Computed properties of Ga6Al4P8SbAs (Pm)

Ga6Al4P8SbAs was derived from In3Al2P4As (R3m; itself made from InP by substitution) by replacing In by Ga, then replacing 50% of the As by Sb in an ordered pattern.

We optimised the atoms and lattice with plane-wave PBEsol in VASP, keeping the symmetry. We then ran the hybrid HSE06 (VASP) on the result. For comparison we relaxed it with the machine-learned potential PET-OMat-S.

Computing times, on virtual CPUs of a shared Intel Xeon server
Method | k-points | One run
PBEsol (VASP) | 5×3×1 | 3.9 min on 1 CPU
r2SCAN (VASP) | 5×3×1 | 2.9 min on 2 CPUs
mBEEF (VASP) | 5×3×1 | 6.7 min on 1 CPU
HSE06 (VASP) | 3×2×1 | 4.6 min on 6 CPUs
B3LYP (VASP) | 3×2×1 | 4.6 min on 6 CPUs
PET-OMat-S | n/a | under 1 s on 1 CPU
One run is the wall time to compute the 20-atom cell from scratch, at fixed geometry with those k-points, plus any analysis of its bands, orbitals and charges, which differs between methods.

Spin-orbit coupling is left out of the properties listed below, though the crystal holds Sb. The formation energy's elemental references include orthorhombic P.

The crystal is monoclinic (Pm). Its primitive cell in POSCAR format:
Ga6Al4P8SbAs
1.0
-1.9636 -3.4011 0
-5.8694 3.3887 -0.0058
1.9445 -1.1227 -15.9688
Al P Sb As Ga
4 8 1 1 6
Direct
0 0.0005 0.994
0.5 0.4965 0.996
0 0.2025 0.6022
0.5 0.7015 0.6063
0 0.0513 0.1421
0.5 0.5449 0.1444
0 0.8509 0.5591
0.5 0.3549 0.5555
0 0.2509 0.7508
0.5 0.7499 0.7541
0.5 0.1492 0.9463
0 0.6493 0.9496
0.5 0.9486 0.3484
0 0.4497 0.35
0.5 0.895 0.186
0 0.3997 0.195
0 0.7904 0.4123
0.5 0.3152 0.4079
0.5 0.1002 0.7986
0 0.5991 0.8014

Property | Method and value
Band gap (eV) | PBEsol gives 0.37, HSE06 gives 1.16
Formation energy (eV/atom) | PBEsol gives −0.399, PET-OMat-S gives −0.437
Volume per atom (Å³) | PBEsol gives 21.25, PET-OMat-S gives 21.94
Bulk modulus (GPa) | PET-OMat-S gives 71

In PBEsol the gap is direct in this ordered cell; the valence edge is mainly Sb p and Ga p. The hybrid B3LYP in the program VASP disagrees on the band gap, giving 1.66 eV.

At 0 K, PET-OMat-S finds no imaginary vibration in a supercell of 80 atoms.